Relaxed structures: K4PtNiH4

In K4PtNiH4, every K atom was replaced by Rb, Cs or Tl. Each began in the structure of K4PtNiH4, and the atoms and the lattice relaxed within its symmetry.

Rb4PtNiH4 (P4/mmm), held on the lattice of K4PtNiH4, relaxed in PBEsol (VASP):
{"group": "P4/mmm", "cell": {"a": 4.025, "c": 11.983}, "sites": [["H", "2g", 0, 0, 0.1295], ["H", "2h", 0.5, 0.5, 0.3616], ["Ni", "1a", 0, 0, 0], ["Pt", "1d", 0.5, 0.5, 0.5], ["Rb", "2g", 0, 0, 0.3605], ["Rb", "2h", 0.5, 0.5, 0.1379]]}
